Magnetic moments of Li2HgCrF7 (Ima2)

The starting structure is that of Na2MgAlF7 (Ima2), with Al replaced by Cr, Mg replaced by Hg, and Na replaced by Li.

VASP relaxed the atoms and the lattice in PBE+U, with PBE PAW potentials (Li_sv, F, Cr_pv, Hg), a 520 eV cutoff, Gaussian smearing of 0.05 eV, U = 3.7 eV on Cr d and 5×5×5 k-points along the computed cell's own vectors. r2SCAN was run once at that geometry, with no U, from the same starting spins. Its potential for Cr has the 3p shell in the core. The spins are collinear and spin–orbit coupling is left out, so no moment has an orbital part. An atom's moment is the part within a sphere round it, so the atoms' moments needn't add up to the cell's. In a test, such moments on V to Ni lay typically 0.2 to 0.4 μB from measured ordered moments. In a test, a search of spin orders like the one below ended with antiparallel spins for three in four known antiferromagnets, and with parallel ones for seven in eight ferromagnets.

Computing times, on virtual CPUs of a shared Intel Xeon server
Method | k-points | Work | Runs | Total CPU time
PBE+U (VASP) | 5×5×5 | 1 cell of 22 atoms, relaxed | 5 | 3.3 h
r2SCAN (VASP) | 5×5×5 | 1 cell of 22 atoms, fixed geometry | 1 | 3.4 h
A total includes any relaxation, mostly from another method's geometry, and further runs for band edges, spin states, other properties or references, whose cells and meshes can differ.

The atoms moved far, or the cell changed much in shape, as it relaxed. So its bonds may not be those of the starting structure. The PBE+U formation energy is against the pure elements, each relaxed by the same method but with no U on Cr. It includes the fitted corrections of Wang et al. (2021) that the Materials Project uses: −0.462 eV for each F and −1.999 eV for each Cr. In a test on known compounds, such values lay typically 0.05 eV per atom from measured enthalpies, and over 0.18 in one case of ten. It doesn't show whether the crystal is stable against other compounds.

The crystal is orthorhombic (Ima2). Its 22-atom cell in POSCAR format:
Li2HgCrF7
1.0
-5.5601 3.3282 3.7933
5.5601 -3.3282 3.7933
5.5601 3.3282 -3.7933
Li F Cr Hg
4 14 2 2
Direct
0.8894 0.8563 0.5331
0.3232 0.3563 0.4669
0.019 0.019 0
0.019 0.519 0.5
0.6283 0.9464 0.4243
0.5221 0.204 0.5757
0.5221 0.4464 0.818
0.6283 0.704 0.182
0.2529 0.5955 0.4203
0.1751 0.8326 0.5797
0.1751 0.0955 0.8426
0.2529 0.3326 0.1574
0.9913 0.6878 0.8035
0.8842 0.1878 0.1965
0.6755 0.3586 0.2381
0.1206 0.4375 0.7619
0.1206 0.8586 0.1831
0.6755 0.9375 0.8169
0.4061 0.4061 0
0.4061 0.9061 0.5
0.9093 0.4312 0.9781
0.4531 0.9312 0.0219

Spin moments in μB, in the same order of atoms:
PBE+U: 0.00 0.00 0.00 0.00 0.00 0.00 0.00 0.00 0.00 0.00 0.00 0.00 0.01 0.01 0.00 0.00 0.00 0.00 2.90 2.90 0.01 0.01
r2SCAN: 0.00 0.00 0.00 0.00 0.01 0.01 0.01 0.01 0.00 0.00 0.00 0.00 0.01 0.01 0.02 0.02 0.02 0.02 2.85 2.85 0.01 0.01

Net spin moment of the 22-atom cell: PBE+U gives 6.00 μB, r2SCAN gives 6.00 μB
Formation energy: PBE+U gives −2.702 eV/atom
Volume: PBE+U gives 12.76 Å³ per atom

In PBE+U the state given has parallel spins, and a gap at the computed k-points. Its spins started with sizes of 4 μB on Cr. The crystal was first relaxed from a start with parallel spins, and one other pattern of signs was then tried at that geometry. The first state is the one given. The other had antiparallel spins that cancel, and lay within 1 meV per atom of Cr of it, above or below. So small a difference leaves the true order open. The relaxation kept the symmetry of the atoms and their starting spins. Any distortions of under 0.02 Å were then averaged out.